Monoclinic Pb6SeS3Te2 from first principles

Pb6SeS3Te2 was derived from Pb3S2Te (Immm) by replacing 25% of the S by Se in an ordered pattern.

VASP relaxed the cell in HSE06, with PBE PAW potentials (S, Se, Te_GW, Pb_d), a 450 eV cutoff, Gaussian smearing of 0.02 eV, 25% exact exchange screened at 0.2 1/Å, and energies, forces and stresses corrected to twice the k-points along each axis by r2SCAN's change. A copy was also relaxed with r2SCAN (VASP).

Computing times, on virtual CPUs of a shared AMD EPYC server
Method | k-points | One run
HSE06 (VASP) | 2×2×2 | 4.9 min on 12 CPUs
r2SCAN (VASP) | 4×4×3 | 3.6 min on 6 CPUs
One run is the wall time to compute the 12-atom cell from scratch, at fixed geometry with those k-points, plus any analysis of its bands, orbitals and charges, which differs between methods. Semilocal runs correct the energies, forces and stresses of HSE06 (VASP) for a coarse k-mesh, and a single run's time leaves them out.

Spin-orbit coupling is left out of the properties listed below, though the crystal holds Pb and Te. The formation energy's elemental references include the S8 molecule. The HSE06 k-mesh is coarse, which can put its gap about 0.05 eV off.

The crystal is monoclinic (C2). Its primitive cell in fractional coordinates:
a, b, c = 7.584, 7.584, 7.607 Å; α, β, γ = 80.07°, 99.93°, 60.18°
Se 0.4125 0.9125 0.25
S 0.914 0.414 0.75
S 0.0878 0.5878 0.25
S 0.5854 0.0854 0.75
Te 0.7503 0.2503 0.25
Te 0.2532 0.7532 0.75
Pb 0.9913 0.0008 0.9959
Pb 0.5008 0.4913 0.5041
Pb 0.8249 0.8154 0.5014
Pb 0.3154 0.3249 0.9986
Pb 0.687 0.6776 0.9961
Pb 0.1776 0.187 0.5039

Property | Method and value
Band gap (eV) | HSE06 gives 0.74, r2SCAN gives 0.58
Formation energy (eV/atom) | HSE06 gives −0.496, r2SCAN gives −0.583
Volume per atom (Å³) | HSE06 gives 29.70, r2SCAN gives 29.89

In HSE06 the valence edge is mainly Te p and Pb s; the conduction edge is mainly Pb p. PBEsol in the program Quantum ESPRESSO disagrees on the band gap, giving 0.10 eV. LDA in the program VASP disagrees on the band gap, giving 0.18 eV.

At 0 K, the machine-learned potential PET-OMAD-S finds it unstable, with imaginary vibration at the zone centre (down to 46i cm⁻¹).